Relaxed structures: Fe3ZnC

One point defect at a time was put into Fe3ZnC: C vacancy; Fe vacancy; Zn vacancy. The perfect cell has 35 atoms. Its lattice was held, and the atoms relaxed.

Fe3ZnC (Pm-3m), spin-polarized, relaxed in r2SCAN:
{"group": "Pm-3m", "cell": {"a": 3.816}, "sites": [["C", "1b", 0.5, 0.5, 0.5], ["Fe", "3c", 0, 0.5, 0.5], ["Zn", "1a", 0, 0, 0]]}

Fe3ZnC (Pm-3m), spin-polarized, relaxed in PBEsol:
{"group": "Pm-3m", "cell": {"a": 3.719}, "sites": [["C", "1b", 0.5, 0.5, 0.5], ["Fe", "3c", 0, 0.5, 0.5], ["Zn", "1a", 0, 0, 0]]}

A neutral C vacancy in Fe3ZnC (Pm-3m), 35-atom cell, spin-polarized, relaxed in r2SCAN:
{"group": "R-3", "cell": {"a": 14.279, "c": 6.61}, "sites": [["C", "18f", 0.0404, 0.231, 0.1826], ["Fe", "9e", 0, 0.5, 0], ["Fe", "18f", 0.019, 0.6118, 0.3219], ["Fe", "18f", 0.0197, 0.1091, 0.3466], ["Fe", "18f", 0.0742, 0.8623, 0.0029], ["Zn", "3a", 0, 0, 0], ["Zn", "18f", 0.0459, 0.239, 0.6682]]}

A neutral C vacancy in Fe3ZnC (Pm-3m), 35-atom cell, spin-polarized, relaxed in PBEsol:
{"group": "R-3", "cell": {"a": 13.917, "c": 6.442}, "sites": [["C", "18f", 0.0455, 0.2342, 0.1735], ["Fe", "9e", 0, 0.5, 0], ["Fe", "18f", 0.0221, 0.1117, 0.3442], ["Fe", "18f", 0.0223, 0.6178, 0.3293], ["Fe", "18f", 0.072, 0.8581, 0.9998], ["Zn", "3a", 0, 0, 0], ["Zn", "18f", 0.0476, 0.2383, 0.6674]]}

A neutral Fe vacancy in Fe3ZnC (Pm-3m), 35-atom cell, spin-polarized, relaxed in r2SCAN:
34
Lattice="3.8163 -3.8163 -3.8163 -3.8163 0 -7.6326 7.6326 3.8163 0" pbc="T T T"
C -1.683 -1.898 -9.552
Fe 5.759 0.039 -9.555
C 1.683 -1.918 -9.529
Fe 3.664 -1.887 -9.485
Fe 1.873 -0.039 -9.527
Fe 5.768 1.927 -7.671
Fe 1.827 -1.915 -7.65
Fe 5.704 -1.906 -7.618
Zn -0.009 0.019 -7.592
Zn 3.809 0.011 -7.619
Zn 7.618 -0.029 -7.62
Fe 1.908 1.908 -7.633
Fe -0.024 -1.909 -5.78
Fe 9.539 -0.015 -5.753
Fe 3.732 1.989 -5.754
C 1.908 -1.908 -5.724
Fe 3.84 -1.907 -5.668
C 5.782 -1.9 -5.711
Fe -1.982 0.014 -5.729
Fe 1.91 0.015 -5.696
Fe 5.724 0 -5.724
C 1.783 1.931 -5.707
C 5.667 1.9 -5.738
Fe 1.99 -1.902 -3.799
Fe 5.681 -1.927 -3.778
Zn 0 0 -3.816
Zn 3.831 0.029 -3.829
Zn 7.64 -0.011 -3.83
Fe 5.745 1.906 -3.83
Fe 7.785 1.887 -1.964
Fe 1.982 -0.014 -1.903
Fe 3.9 1.827 -1.878
C 5.849 1.886 -1.926
Zn 0.009 -0.019 -0.04

A neutral Fe vacancy in Fe3ZnC (Pm-3m), 35-atom cell, spin-polarized, relaxed in PBEsol:
34
Lattice="3.7194 -3.7194 -3.7194 -3.7194 0 -7.4387 7.4387 3.7194 0" pbc="T T T"
Zn -0.008 -3.675 -11.109
C -1.717 -1.858 -9.298
C 1.717 -1.862 -9.299
Fe 3.67 -1.871 -9.303
Fe 1.898 -0.023 -9.304
Fe 5.541 0.023 -9.293
Fe 1.893 -1.864 -7.459
Zn 0.008 -0.045 -7.487
Zn 7.437 0.039 -7.482
Fe 5.543 1.868 -7.461
Fe 5.567 -1.863 -7.432
Zn 3.716 0.003 -7.43
Fe 1.86 1.86 -7.439
C 1.86 -1.86 -5.579
C 5.598 -1.863 -5.573
Fe -1.836 0.02 -5.588
Fe 1.848 0.002 -5.578
Fe 5.579 0 -5.579
Fe 9.31 -0.002 -5.58
Fe 7.433 1.848 -5.616
C 1.81 1.862 -5.578
Fe 3.699 1.884 -5.566
C 5.56 1.863 -5.585
Fe 3.725 -1.848 -5.542
Fe 1.826 -1.856 -3.699
Fe 5.615 -1.868 -3.697
Zn 0 0 -3.719
Zn 3.721 -0.039 -3.676
Zn 7.442 -0.003 -3.728
Fe 5.591 1.863 -3.726
Fe 1.836 -0.02 -1.851
Fe 3.739 1.835 -1.873
C 5.629 1.857 -1.861
Fe 7.488 1.871 -1.855

A neutral Zn vacancy in Fe3ZnC (Pm-3m), 35-atom cell, spin-polarized, relaxed in r2SCAN:
{"group": "R-3", "cell": {"a": 14.279, "c": 6.61}, "sites": [["C", "3b", 0, 0, 0.5], ["C", "18f", 0.0471, 0.2355, 0.1611], ["Fe", "9e", 0, 0.5, 0], ["Fe", "18f", 0.0239, 0.1182, 0.3305], ["Fe", "18f", 0.0282, 0.6253, 0.3231], ["Fe", "18f", 0.0755, 0.8517, 0.9982], ["Zn", "18f", 0.0469, 0.2348, 0.672]]}

A neutral Zn vacancy in Fe3ZnC (Pm-3m), 35-atom cell, spin-polarized, relaxed in PBEsol:
{"group": "R-3", "cell": {"a": 13.917, "c": 6.442}, "sites": [["C", "3b", 0, 0, 0.5], ["C", "18f", 0.0474, 0.237, 0.1661], ["Fe", "9e", 0, 0.5, 0], ["Fe", "18f", 0.024, 0.1189, 0.3336], ["Fe", "18f", 0.024, 0.6198, 0.3317], ["Fe", "18f", 0.0719, 0.8565, 0.9996], ["Zn", "18f", 0.0476, 0.2373, 0.6681]]}
